Relaxed structures: PtSi

In PtSi, one Pt atom in 16 was replaced by Co, Zn or Au. All runs used one cell of 32 atoms, in which the atoms and the lattice relaxed.

PtSi (Pnma), relaxed in PBE (VASP):
{"group": "Pnma", "cell": {"a": 5.648, "b": 3.639, "c": 5.982}, "sites": [["Pt", "4c", 0.0055, 0.75, 0.8067], ["Si", "4c", 0.1781, 0.25, 0.5835]]}

Co substituting for Pt in PtSi (Pnma), 1 in 16, relaxed in PBE (VASP):
32
Lattice="-5.6192 0 -5.9923 5.6021 0 -5.9762 5.6107 -7.2152 0.008" pbc="T T T"
Pt 0.005 -0.87 -10.799
Pt 2.816 -4.507 -10.122
Si 0.975 -2.704 -9.477
Si 6.695 -6.313 -9.401
Si 4.6 -4.507 -8.474
Si -1.01 -0.905 -8.482
Pt 2.781 -6.313 -7.798
Co 8.4 -6.313 -7.793
Pt 2.752 -2.676 -7.804
Pt 5.635 -6.313 -7.152
Pt -0.049 -2.739 -7.156
Pt 5.562 -2.673 -7.148
Si 7.453 -4.612 -6.516
Si 1.796 -4.502 -6.469
Si -3.815 -0.909 -6.477
Si 1.842 -0.799 -6.524
Si 9.303 -6.313 -5.587
Si 3.828 -6.313 -5.484
Si -1.811 -2.696 -5.479
Si 3.799 -2.715 -5.471
Pt 0.014 -4.541 -4.814
Pt 5.645 -4.503 -4.837
Pt 0.034 -0.908 -4.845
Pt 2.818 -4.543 -4.12
Pt -2.792 -0.868 -4.128
Pt 2.825 -0.904 -4.137
Si 6.611 -6.313 -3.475
Si 0.983 -2.707 -3.493
Si 4.548 -4.555 -2.46
Si -1.063 -0.856 -2.468
Pt 2.761 -2.735 -1.819
Pt 5.555 -6.313 -1.156

Zn substituting for Pt in PtSi (Pnma), 1 in 16, relaxed in PBE (VASP):
32
Lattice="-5.6355 0 -5.9853 5.6511 0 -6.0001 5.6433 -7.2792 -0.0074" pbc="T T T"
Pt 0.017 -0.928 -10.851
Pt 2.854 -4.524 -10.089
Si 6.608 -6.369 -9.557
Si 1.033 -2.713 -9.492
Si 4.654 -4.554 -8.491
Si -0.989 -0.905 -8.483
Zn 8.518 -6.369 -7.969
Pt 2.788 -6.369 -7.789
Pt 2.807 -2.657 -7.812
Pt 5.688 -6.369 -7.211
Pt 5.628 -2.75 -7.155
Pt -0.015 -2.71 -7.147
Si 7.485 -4.594 -6.457
Si 1.822 -4.52 -6.496
Si -3.822 -0.94 -6.488
Si 1.842 -0.865 -6.449
Si 3.854 -6.369 -5.517
Si 9.383 -6.369 -5.532
Si -1.817 -2.722 -5.48
Si 3.826 -2.737 -5.487
Pt 0.01 -4.531 -4.859
Pt 5.679 -4.561 -4.837
Pt 0.036 -0.898 -4.83
Pt 2.86 -4.594 -4.152
Pt -2.783 -0.865 -4.145
Pt 2.846 -0.935 -4.096
Si 6.648 -6.369 -3.467
Si 1.025 -2.746 -3.5
Si 4.691 -4.487 -2.52
Si -0.952 -0.972 -2.513
Pt 2.799 -2.803 -1.82
Pt 5.517 -6.369 -1.195

Au substituting for Pt in PtSi (Pnma), 1 in 16, relaxed in PBE (VASP):
32
Lattice="-5.6657 0 -5.9764 5.6796 0 -5.9897 5.6726 -7.304 -0.0066" pbc="T T T"
Pt 0.048 -0.928 -10.822
Pt 2.881 -4.555 -10.127
Si 6.64 -6.391 -9.523
Si 1.031 -2.735 -9.476
Si 4.671 -4.567 -8.477
Si -1.002 -0.911 -8.471
Pt 2.806 -6.391 -7.819
Au 8.486 -6.391 -7.85
Pt 2.819 -2.719 -7.82
Pt 5.646 -6.391 -7.155
Pt 5.651 -2.755 -7.142
Pt -0.022 -2.723 -7.135
Si 1.835 -4.56 -6.497
Si 7.476 -4.526 -6.458
Si 1.804 -0.952 -6.451
Si -3.838 -0.918 -6.49
Si 3.846 -6.391 -5.494
Si -1.818 -2.739 -5.48
Si 3.855 -2.739 -5.487
Si 9.572 -6.391 -5.439
Pt 5.698 -4.568 -4.822
Pt 0.041 -4.55 -4.839
Pt 0.025 -0.91 -4.815
Pt 2.878 -4.565 -4.164
Pt -2.794 -0.913 -4.158
Pt 2.874 -0.923 -4.144
Si 6.684 -6.391 -3.494
Si 1.024 -2.743 -3.493
Si 4.702 -4.529 -2.51
Si -0.971 -0.949 -2.503
Pt 2.812 -2.759 -1.837
Pt 5.625 -6.391 -1.175
